Relaxed structures: SnAsTe3

In SnAsTe3, one Te atom in 18 (4-fold site) was replaced by I or Bi. All runs used one cell of 30 atoms, in which the atoms and the lattice relaxed.

SnAsTe3 (P-1), relaxed in r2SCAN:
{"group": "P-1", "cell": {"a": 4.084, "b": 7.599, "c": 10.717, "alpha": 76.19, "beta": 90.0, "gamma": 89.87}, "sites": [["As", "2i", 0.2495, 0.6137, 0.8539], ["Sn", "2i", 0.2504, 0.7714, 0.4968], ["Te", "2i", 0.2499, 0.4818, 0.3233], ["Te", "2i", 0.2506, 0.0213, 0.6762], ["Te", "2i", 0.2512, 0.2731, 0.9952]]}

SnAsTe3 (P-1), relaxed in PBEsol:
{"group": "P-1", "cell": {"a": 4.025, "b": 7.355, "c": 10.534, "alpha": 76.04, "beta": 89.88, "gamma": 89.78}, "sites": [["As", "2i", 0.2495, 0.6249, 0.8543], ["Sn", "2i", 0.2517, 0.7686, 0.501], ["Te", "2i", 0.2482, 0.4891, 0.318], ["Te", "2i", 0.2486, 0.0243, 0.6835], ["Te", "2i", 0.2521, 0.2631, 0.9932]]}

SnAsTe3 (P-1), relaxed in HSE06:
{"group": "P-1", "cell": {"a": 4.037, "b": 7.659, "c": 10.642, "alpha": 104.12, "beta": 90.06, "gamma": 90.08}, "sites": [["As", "2i", 0.2499, 0.3856, 0.8528], ["Sn", "2i", 0.2499, 0.2273, 0.498], ["Te", "2i", 0.2507, 0.5172, 0.3226], ["Te", "2i", 0.2512, 0.7219, 0.9935], ["Te", "2i", 0.2512, 0.9801, 0.6762]]}

I substituting for Te (4-fold site) in SnAsTe3 (P-1), 1 in 18, relaxed in r2SCAN:
30
Lattice="-7.6833 4.0984 -0.0299 7.6748 8.181 0.0474 2.5737 -4.1098 -10.4544" pbc="T T T"
Te -3.029 1.003 -10.417
Te 4.682 0.997 -10.373
Te 4.685 5.098 -10.357
As -0.78 5.023 -8.969
As 6.977 5.126 -8.985
As -0.877 0.982 -8.884
Te -1.966 3.043 -7.097
Te 1.882 1.019 -7.03
Te 5.757 3.052 -7.029
Te 1.908 5.125 -7.036
Te 5.717 7.169 -7.039
Te 1.9 9.207 -7.013
Sn 3.25 3.062 -5.418
Sn -4.685 3.078 -5.254
Sn -0.513 5.165 -5.25
Sn -0.557 0.942 -5.233
Sn 3.022 7.167 -5.212
Sn 7.217 5.108 -5.12
Te 0.683 -1.023 -3.356
Te -3.195 1.031 -3.406
Te 0.677 7.151 -3.367
I 0.626 3.052 -3.255
Te -3.161 5.115 -3.346
Te 4.517 5.126 -3.335
As 3.449 3.054 -1.553
As -4.378 3.097 -1.538
As 3.313 7.155 -1.486
Te -2.126 3.064 -0.082
Te -2.086 7.177 -0.057
Te 5.568 7.179 -0.054

I substituting for Te (4-fold site) in SnAsTe3 (P-1), 1 in 18, relaxed in PBEsol:
30
Lattice="-7.4461 4.0159 -0.0168 7.4618 8.0614 0.0171 2.5136 -4.0228 -10.2442" pbc="T T T"
Te -2.965 1.013 -10.163
Te 4.504 1.01 -10.143
Te 4.503 5.045 -10.134
As -0.636 5.006 -8.776
As 6.86 5.071 -8.778
As -0.682 0.986 -8.743
Te 1.863 0.993 -6.993
Te -1.923 3.022 -6.976
Te 5.581 3.043 -6.983
Te 1.882 5.053 -6.997
Te 5.527 7.042 -6.98
Te 1.905 9.059 -6.983
Sn 3.127 3.02 -5.263
Sn -0.538 0.928 -5.185
Sn -0.501 5.097 -5.177
Sn -4.505 3.013 -5.119
Sn 7.015 5.055 -5.068
Sn 2.963 7.049 -5.097
Te -3.048 1.006 -3.27
Te -3.029 5.009 -3.261
Te 0.632 -0.988 -3.208
I 0.618 3.009 -3.174
Te 4.434 5.047 -3.25
Te 0.646 7.041 -3.217
As -4.308 3.019 -1.498
As 3.258 3.017 -1.485
As 3.166 7.057 -1.472
Te -1.972 3.016 -0.097
Te -1.938 7.029 -0.083
Te 5.5 7.053 -0.084

I substituting for Te (4-fold site) in SnAsTe3 (P-1), 1 in 18, relaxed in HSE06:
30
Lattice="-7.7588 4.0853 -0.0116 7.7174 8.0938 0.0479 2.6223 -4.099 -10.3766" pbc="T T T"
Te -3.006 0.975 -10.323
Te 4.778 0.952 -10.283
Te 4.775 5.02 -10.256
As -0.769 4.934 -8.876
As 7.066 5.043 -8.917
As -0.894 0.951 -8.761
Te -1.982 2.993 -7.065
Te 1.884 1.002 -6.968
Te 5.797 2.991 -6.98
Te 1.912 5.084 -6.97
Te 5.75 7.088 -6.992
Te 1.89 9.125 -6.937
Sn 3.293 3.03 -5.39
Sn -0.554 0.923 -5.168
Sn -4.763 3.07 -5.174
Sn -0.51 5.109 -5.198
Sn 7.272 5.03 -5.091
Sn 3.013 7.108 -5.141
Te -3.228 1.037 -3.392
Te 0.717 -1.033 -3.313
Te -3.195 5.094 -3.303
Te 4.537 5.083 -3.312
Te 0.69 7.086 -3.323
I 0.66 3.012 -3.216
As 3.478 3.021 -1.575
As -4.434 3.09 -1.506
As 3.308 7.077 -1.461
Te -2.183 3.05 -0.088
Te -2.152 7.139 -0.055
Te 5.562 7.115 -0.072

Bi substituting for Te (4-fold site) in SnAsTe3 (P-1), 1 in 18, relaxed in r2SCAN (doubtful: the cells may differ in a second way, such as a distortion that only some of them made, so their differences needn't come from the stated change):
30
Lattice="-7.5469 4.0155 -0.1077 7.5262 7.9926 0.1209 2.4223 -4.0184 -11.0042" pbc="T T T"
As -0.694 1.022 -9.758
As -0.774 5.017 -9.827
As 6.709 4.97 -9.733
Te 1.946 0.993 -7.372
Te -2.046 3.026 -7.446
Te 1.93 4.991 -7.241
Te 1.789 9 -7.156
Te 5.468 6.901 -7.126
Te 5.572 2.977 -6.853
Sn -0.627 1.009 -5.935
Sn -4.488 3.052 -5.603
Sn -0.551 4.82 -5.622
Sn 2.923 2.954 -5.393
Sn 2.897 6.994 -5.363
Sn 6.917 5.063 -5.257
Te -3.23 1.023 -3.583
Te -3.047 4.987 -3.488
Te 4.27 4.99 -3.439
Te 0.817 -0.459 -3.31
Bi 0.582 2.551 -3.256
Te 0.682 6.85 -3.294
As -4.404 3.137 -1.899
As 2.941 7.022 -1.755
As 2.964 2.969 -1.72
Te -1.939 3.004 -0.137
Te 1.995 4.937 -0.059
Te -5.46 5.031 -0.078
Te 5.519 7.009 -0.125
Te -1.881 7.057 -0.023
Te 1.975 9.002 -0.002

Bi substituting for Te (4-fold site) in SnAsTe3 (P-1), 1 in 18, relaxed in PBEsol:
30
Lattice="-7.3134 3.9471 -0.0407 7.3358 7.9364 0.0469 2.4297 -3.9623 -10.3929" pbc="T T T"
Te -2.975 0.98 -10.339
Te 4.33 0.996 -10.342
Te 4.353 4.974 -10.285
As -0.59 1.029 -9.012
As -0.598 4.944 -9.024
As 6.695 4.934 -8.906
Te 1.943 0.999 -7.173
Te -1.994 3.004 -7.211
Te 1.938 4.948 -7.082
Te 5.394 6.886 -6.995
Te 1.856 8.954 -7.005
Te 5.467 2.983 -6.772
Sn -0.529 1.033 -5.595
Sn -0.426 4.805 -5.297
Sn -4.36 3.034 -5.199
Sn 2.878 2.944 -5.127
Sn 6.852 5.02 -5.054
Sn 2.879 6.933 -5.145
Te -2.962 0.987 -3.347
Te 4.305 4.944 -3.253
Te 0.66 -0.541 -3.169
Te -2.859 4.946 -3.244
Te 0.618 6.774 -3.187
Bi 0.394 2.583 -3.014
As -4.225 2.987 -1.578
As 2.942 2.953 -1.576
As 3.047 6.951 -1.551
Te -1.851 2.928 -0.083
Te 5.444 6.948 -0.132
Te -1.843 6.957 -0.098

Bi substituting for Te (4-fold site) in SnAsTe3 (P-1), 1 in 18, relaxed in HSE06 (doubtful: the cells may differ in a second way, such as a distortion that only some of them made, so their differences needn't come from the stated change):
30
Lattice="-7.63 3.995 -0.1044 7.5661 7.8713 0.1324 2.4564 -3.9932 -11.0171" pbc="T T T"
Te 0.554 2.994 -10.985
As -0.72 0.983 -9.779
As 6.705 4.885 -9.787
As -0.76 4.962 -9.805
Te -2.171 2.953 -7.479
Te 1.888 0.995 -7.306
Te 1.95 4.905 -7.263
Te 1.778 8.833 -7.117
Te 5.543 6.753 -6.959
Te 5.562 2.969 -6.879
Sn -0.701 1.072 -5.826
Sn -0.633 4.756 -5.786
Sn -4.623 3.035 -5.588
Sn 2.943 2.919 -5.384
Sn 2.926 6.846 -5.361
Sn 7.015 4.889 -5.172
Te -3.376 1.007 -3.634
Te -3.119 4.931 -3.556
Te 4.358 4.915 -3.41
Te 0.839 -0.295 -3.288
Te 0.736 6.326 -3.263
Bi 0.693 2.822 -3.215
As -4.528 3.171 -1.937
As 2.935 6.88 -1.762
As 3.104 2.976 -1.749
Te -2.022 2.992 -0.18
Te 2.096 4.833 -0.06
Te -5.483 4.989 -0.106
Te 5.528 6.94 -0.11
Te 1.957 8.847 -0.057
